Relaxed structures: CaFe2Ni3

In CaFe2Ni3, one Ca atom in 6 was replaced by Na or Hf. All runs used one cell of 36 atoms, in which the atoms and the lattice relaxed.

Na substituting for Ca in CaFe2Ni3 (P6/mmm), 1 in 6, spin-polarized, relaxed in r2SCAN:
{"group": "R-3m", "cell": {"a": 8.763, "c": 22.911}, "sites": [["Ca", "3b", 0, 0, 0.5], ["Ca", "6c", 0, 0, 0.164], ["Ca", "6c", 0, 0, 0.3328], ["Fe", "18f", 0, 0.3278, 0], ["Fe", "18g", 0, 0.3331, 0.5], ["Na", "3a", 0, 0, 0], ["Ni", "18h", 0.0001, 0.5, 0.9172], ["Ni", "18h", 0.0012, 0.5006, 0.2497], ["Ni", "18h", 0.0014, 0.5007, 0.417]]}

Na substituting for Ca in CaFe2Ni3 (P6/mmm), 1 in 6, spin-polarized, relaxed in PBEsol:
{"group": "R-3m", "cell": {"a": 8.601, "c": 22.984}, "sites": [["Ca", "3b", 0, 0, 0.5], ["Ca", "6c", 0, 0, 0.1648], ["Ca", "6c", 0, 0, 0.333], ["Fe", "18f", 0, 0.3281, 0], ["Fe", "18g", 0, 0.3328, 0.5], ["Na", "3a", 0, 0, 0], ["Ni", "18h", 0.0001, 0.5001, 0.9173], ["Ni", "18h", 0.0008, 0.5004, 0.2498], ["Ni", "18h", 0.001, 0.5005, 0.417]]}

Hf substituting for Ca in CaFe2Ni3 (P6/mmm), 1 in 6, spin-polarized, relaxed in r2SCAN:
{"group": "R-3m", "cell": {"a": 8.711, "c": 22.982}, "sites": [["Ca", "3b", 0, 0, 0.5], ["Ca", "6c", 0, 0, 0.1689], ["Ca", "6c", 0, 0, 0.3338], ["Fe", "18f", 0, 0.3286, 0], ["Fe", "18g", 0, 0.3329, 0.5], ["Hf", "3a", 0, 0, 0], ["Ni", "18h", 0.0002, 0.5001, 0.0829], ["Ni", "18h", 0.0074, 0.5037, 0.5836], ["Ni", "18h", 0.0079, 0.5039, 0.7497]]}

Hf substituting for Ca in CaFe2Ni3 (P6/mmm), 1 in 6, spin-polarized, relaxed in PBEsol:
{"group": "R-3m", "cell": {"a": 8.516, "c": 23.168}, "sites": [["Ca", "3b", 0, 0, 0.5], ["Ca", "6c", 0, 0, 0.1684], ["Ca", "6c", 0, 0, 0.3335], ["Fe", "18f", 0, 0.3223, 0], ["Fe", "18g", 0, 0.3325, 0.5], ["Hf", "3a", 0, 0, 0], ["Ni", "18h", 0.0004, 0.5002, 0.0821], ["Ni", "18h", 0.0055, 0.5027, 0.7503], ["Ni", "18h", 0.0057, 0.5029, 0.583]]}
